Relaxed structures: Ag2V4O11

A uniaxial stress strained Ag2V4O11 along [001]. Positive strain is tensile. The atoms and the rest of the lattice relaxed, so that the only stress is the imposed one.

Ag2V4O11 (C2/m), relaxed in PBE (VASP):
{"group": "C2/m", "cell": {"a": 15.598, "b": 3.556, "c": 9.573, "beta": 126.71}, "sites": [["Ag", "4i", 0.1174, 0, 0.7295], ["O", "2a", 0, 0, 0], ["O", "4i", 0.0044, 0.5, 0.3243], ["O", "4i", 0.1508, 0.5, 0.2176], ["O", "4i", 0.1652, 0, 0.4112], ["O", "4i", 0.1741, 0, 0.0143], ["O", "4i", 0.1846, 0.5, 0.6471], ["V", "4i", 0.1351, 0.5, 0.4284], ["V", "4i", 0.1432, 0, 0.1486]]}

Ag2V4O11 (C2/m), -1.5% uniaxial strain along [001], relaxed in PBE (VASP):
{"group": "C2/m", "cell": {"a": 15.565, "b": 3.57, "c": 9.429, "beta": 126.16}, "sites": [["Ag", "4i", 0.1141, 0, 0.7223], ["O", "2a", 0, 0, 0], ["O", "4i", 0.0055, 0.5, 0.3266], ["O", "4i", 0.1507, 0.5, 0.2163], ["O", "4i", 0.165, 0, 0.4112], ["O", "4i", 0.1729, 0, 0.0096], ["O", "4i", 0.1858, 0.5, 0.6501], ["V", "4i", 0.1355, 0.5, 0.4284], ["V", "4i", 0.1426, 0, 0.147]]}

Ag2V4O11 (C2/m), +1.5% uniaxial strain along [001], relaxed in PBE (VASP):
{"group": "C2/m", "cell": {"a": 15.618, "b": 3.543, "c": 9.717, "beta": 127.24}, "sites": [["Ag", "4i", 0.1201, 0, 0.736], ["O", "2a", 0, 0, 0], ["O", "4i", 0.0033, 0.5, 0.3216], ["O", "4i", 0.1511, 0.5, 0.2187], ["O", "4i", 0.1655, 0, 0.4115], ["O", "4i", 0.1757, 0, 0.0191], ["O", "4i", 0.1832, 0.5, 0.6441], ["V", "4i", 0.135, 0.5, 0.4287], ["V", "4i", 0.1439, 0, 0.1501]]}

Ag2V4O11 (C2/m), +3% uniaxial strain along [001], relaxed in PBE (VASP):
{"group": "C2/m", "cell": {"a": 15.633, "b": 3.529, "c": 9.86, "beta": 127.73}, "sites": [["Ag", "4i", 0.1225, 0, 0.742], ["O", "2a", 0, 0, 0], ["O", "4i", 0.0022, 0.5, 0.3192], ["O", "4i", 0.1514, 0.5, 0.2196], ["O", "4i", 0.1659, 0, 0.4119], ["O", "4i", 0.1774, 0, 0.0238], ["O", "4i", 0.1819, 0.5, 0.6412], ["V", "4i", 0.1349, 0.5, 0.4293], ["V", "4i", 0.1446, 0, 0.1515]]}

Ag2V4O11 (C2/m), +3% uniaxial strain along [001], other dimensions held, relaxed in PBE (VASP):
{"group": "C2/m", "cell": {"a": 15.765, "b": 3.557, "c": 9.86, "beta": 127.53}, "sites": [["Ag", "4i", 0.1226, 0, 0.7425], ["O", "2a", 0, 0, 0], ["O", "4i", 0.0039, 0.5, 0.3231], ["O", "4i", 0.1502, 0.5, 0.2191], ["O", "4i", 0.1647, 0, 0.4107], ["O", "4i", 0.1759, 0, 0.0243], ["O", "4i", 0.1835, 0.5, 0.6419], ["V", "4i", 0.1348, 0.5, 0.4293], ["V", "4i", 0.1432, 0, 0.152]]}
